Relaxed structures: MoSSe

In MoSSe, one S atom in 8 was replaced by P, Cl or Br. All runs used one cell of 24 atoms, in which the atoms and the lattice relaxed.

Br substituting for S in MoSSe (P-6m2), 1 in 8, relaxed in PBE+D3(BJ) (GPAW):
{"group": "P3m1", "cell": {"a": 6.449, "c": 12.473}, "sites": [["Br", "1a", 0, 0, 0.3573], ["Mo", "1a", 0, 0, 0.9989], ["Mo", "1b", "1/3", "2/3", 0.5037], ["Mo", "3d", 0.0005, 0.5003, 0.9983], ["Mo", "3d", 0.3422, 0.1711, 0.5039], ["S", "1a", 0, 0, 0.6227], ["S", "3d", 0.0001, 0.5001, 0.38], ["S", "3d", 0.5008, 0.0016, 0.628], ["Se", "1b", "1/3", "2/3", 0.1346], ["Se", "1b", "1/3", "2/3", 0.8624], ["Se", "3d", 0.3329, 0.1664, 0.8627], ["Se", "3d", 0.3348, 0.1674, 0.134]]}
